Relaxed structures: Ta2V

Films of Ta2V with (110) faces were cut to different thicknesses. Each has the bulk's composition, and bare surfaces. The in-plane lattice was held at the bulk's, and all atoms relaxed.

The (110) surface of Ta2V (I4/mmm), 4.5 Å film, relaxed in PBEsol (Quantum ESPRESSO):
6
Lattice="4.4778 0 0 -2.2389 4.8151 0 0 0 15.2409" pbc="T T F"
Ta 2.239 1.554 6.559
Ta 0 3.261 6.559
V 0 0 6.706
V 2.239 0 8.535
Ta 0 1.554 8.682
Ta 2.239 3.261 8.682

The (110) surface of Ta2V (I4/mmm), 6.7 Å film, relaxed in PBEsol (Quantum ESPRESSO):
9
Lattice="4.4778 0 0 -2.2389 4.8151 0 0 0 17.4818" pbc="T T F"
V 0 0 6.621
Ta 2.239 1.511 6.557
Ta 0 3.305 6.557
V 2.239 0 8.741
Ta 0 1.551 8.741
Ta 2.239 3.264 8.741
V 0 0 10.861
Ta 2.239 1.511 10.925
Ta 0 3.305 10.925

The (110) surface of Ta2V (I4/mmm), 9.0 Å film, relaxed in PBEsol (Quantum ESPRESSO):
12
Lattice="4.4778 0 0 -2.2389 4.8151 0 0 0 19.7228" pbc="T T F"
Ta 2.239 1.51 6.587
Ta 0 3.305 6.587
V 0 0 6.656
V 2.239 0 8.726
Ta 0 1.54 8.739
Ta 2.239 3.276 8.739
V 0 0 10.997
Ta 2.239 1.54 10.984
Ta 0 3.276 10.984
V 2.239 0 13.067
Ta 0 1.51 13.136
Ta 2.239 3.305 13.136

The (110) surface of Ta2V (I4/mmm), 11.2 Å film, relaxed in PBEsol (Quantum ESPRESSO):
15
Lattice="4.4778 0 0 -2.2389 4.8151 0 0 0 21.9637" pbc="T T F"
Ta 2.239 1.516 6.586
Ta 0 3.299 6.586
V 0 0 6.666
V 2.239 0 8.718
Ta 0 1.544 8.753
Ta 2.239 3.272 8.753
V 0 0 10.982
Ta 2.239 1.51 10.982
Ta 0 3.305 10.982
V 2.239 0 13.245
Ta 0 1.544 13.211
Ta 2.239 3.272 13.211
V 0 0 15.298
Ta 2.239 1.516 15.377
Ta 0 3.299 15.377
